Relaxed structures: CoPt3

In CoPt3, one Co atom in 8 was replaced by Fe, Zn or Ir. All runs used one cell of 32 atoms, in which the atoms and the lattice relaxed.

Fe substituting for Co in CoPt3 (I4/mmm), 1 in 8, spin-polarized, relaxed in PBEsol:
{"group": "P4/mmm", "cell": {"a": 7.653, "c": 7.704}, "sites": [["Co", "1c", 0.5, 0.5, 0], ["Co", "2f", 0, 0.5, 0], ["Co", "4k", 0.25, 0.25, 0.5], ["Fe", "1a", 0, 0, 0], ["Pt", "1b", 0, 0, 0.5], ["Pt", "1d", 0.5, 0.5, 0.5], ["Pt", "2e", 0, 0.5, 0.5], ["Pt", "4j", 0.2504, 0.2504, 0], ["Pt", "8s", 0, 0.2502, 0.2498], ["Pt", "8t", 0.2499, 0.5, 0.2503]]}

Fe substituting for Co in CoPt3 (I4/mmm), 1 in 8, spin-polarized, relaxed in r2SCAN:
{"group": "P4/mmm", "cell": {"a": 7.726, "c": 7.765}, "sites": [["Co", "1c", 0.5, 0.5, 0], ["Co", "2f", 0, 0.5, 0], ["Co", "4k", 0.2497, 0.2497, 0.5], ["Fe", "1a", 0, 0, 0], ["Pt", "1b", 0, 0, 0.5], ["Pt", "1d", 0.5, 0.5, 0.5], ["Pt", "2e", 0, 0.5, 0.5], ["Pt", "4j", 0.2511, 0.2511, 0], ["Pt", "8s", 0, 0.25, 0.2492], ["Pt", "8t", 0.2498, 0.5, 0.2507]]}

Fe substituting for Co in CoPt3 (I4/mmm), 1 in 8, spin-polarized, relaxed in HSE06 (doubtful):
{"group": "P4/mmm", "cell": {"a": 7.809, "c": 7.717}, "sites": [["Co", "1c", 0.5, 0.5, 0], ["Co", "2f", 0, 0.5, 0], ["Co", "4k", 0.2498, 0.2498, 0.5], ["Fe", "1a", 0, 0, 0], ["Pt", "1b", 0, 0, 0.5], ["Pt", "1d", 0.5, 0.5, 0.5], ["Pt", "2e", 0, 0.5, 0.5], ["Pt", "4j", 0.2514, 0.2514, 0], ["Pt", "8s", 0, 0.2487, 0.2483], ["Pt", "8t", 0.2501, 0.5, 0.2504]]}

Zn substituting for Co in CoPt3 (I4/mmm), 1 in 8, spin-polarized, relaxed in PBEsol:
{"group": "P4/mmm", "cell": {"a": 7.661, "c": 7.71}, "sites": [["Co", "1c", 0.5, 0.5, 0], ["Co", "2f", 0, 0.5, 0], ["Co", "4k", 0.2501, 0.2501, 0.5], ["Pt", "1b", 0, 0, 0.5], ["Pt", "1d", 0.5, 0.5, 0.5], ["Pt", "2e", 0, 0.5, 0.5], ["Pt", "4j", 0.2515, 0.2515, 0], ["Pt", "8s", 0, 0.2519, 0.2521], ["Pt", "8t", 0.2504, 0.5, 0.2504], ["Zn", "1a", 0, 0, 0]]}

Zn substituting for Co in CoPt3 (I4/mmm), 1 in 8, spin-polarized, relaxed in r2SCAN:
{"group": "P4/mmm", "cell": {"a": 7.74, "c": 7.752}, "sites": [["Co", "1c", 0.5, 0.5, 0], ["Co", "2f", 0, 0.5, 0], ["Co", "4k", 0.2504, 0.2504, 0.5], ["Pt", "1b", 0, 0, 0.5], ["Pt", "1d", 0.5, 0.5, 0.5], ["Pt", "2e", 0, 0.5, 0.5], ["Pt", "4j", 0.2498, 0.2498, 0], ["Pt", "8s", 0, 0.2515, 0.2525], ["Pt", "8t", 0.2504, 0.5, 0.2497], ["Zn", "1a", 0, 0, 0]]}

Zn substituting for Co in CoPt3 (I4/mmm), 1 in 8, spin-polarized, relaxed in HSE06 (doubtful):
{"group": "P4/mmm", "cell": {"a": 7.834, "c": 7.679}, "sites": [["Co", "1c", 0.5, 0.5, 0], ["Co", "2f", 0, 0.5, 0], ["Co", "4k", 0.2502, 0.2502, 0.5], ["Pt", "1b", 0, 0, 0.5], ["Pt", "1d", 0.5, 0.5, 0.5], ["Pt", "2e", 0, 0.5, 0.5], ["Pt", "4j", 0.2497, 0.2497, 0], ["Pt", "8s", 0, 0.2497, 0.2515], ["Pt", "8t", 0.2517, 0.5, 0.2495], ["Zn", "1a", 0, 0, 0]]}

Ir substituting for Co in CoPt3 (I4/mmm), 1 in 8, spin-polarized, relaxed in PBEsol:
{"group": "P4/mmm", "cell": {"a": 7.664, "c": 7.723}, "sites": [["Co", "1c", 0.5, 0.5, 0], ["Co", "2f", 0, 0.5, 0], ["Co", "4k", 0.2507, 0.2507, 0.5], ["Ir", "1a", 0, 0, 0], ["Pt", "1b", 0, 0, 0.5], ["Pt", "1d", 0.5, 0.5, 0.5], ["Pt", "2e", 0, 0.5, 0.5], ["Pt", "4j", 0.2519, 0.2519, 0], ["Pt", "8s", 0, 0.2519, 0.2523], ["Pt", "8t", 0.2508, 0.5, 0.2506]]}

Ir substituting for Co in CoPt3 (I4/mmm), 1 in 8, spin-polarized, relaxed in r2SCAN:
{"group": "P4/mmm", "cell": {"a": 7.727, "c": 7.793}, "sites": [["Co", "1c", 0.5, 0.5, 0], ["Co", "2f", 0, 0.5, 0], ["Co", "4k", 0.2509, 0.2509, 0.5], ["Ir", "1a", 0, 0, 0], ["Pt", "1b", 0, 0, 0.5], ["Pt", "1d", 0.5, 0.5, 0.5], ["Pt", "2e", 0, 0.5, 0.5], ["Pt", "4j", 0.2504, 0.2504, 0], ["Pt", "8s", 0, 0.2518, 0.2528], ["Pt", "8t", 0.2515, 0.5, 0.2496]]}

Ir substituting for Co in CoPt3 (I4/mmm), 1 in 8, spin-polarized, relaxed in HSE06 (doubtful):
{"group": "P4/mmm", "cell": {"a": 7.79, "c": 7.77}, "sites": [["Co", "1c", 0.5, 0.5, 0], ["Co", "2f", 0, 0.5, 0], ["Co", "4k", 0.2508, 0.2508, 0.5], ["Ir", "1a", 0, 0, 0], ["Pt", "1b", 0, 0, 0.5], ["Pt", "1d", 0.5, 0.5, 0.5], ["Pt", "2e", 0, 0.5, 0.5], ["Pt", "4j", 0.249, 0.249, 0], ["Pt", "8s", 0, 0.2498, 0.2514], ["Pt", "8t", 0.2514, 0.5, 0.2495]]}
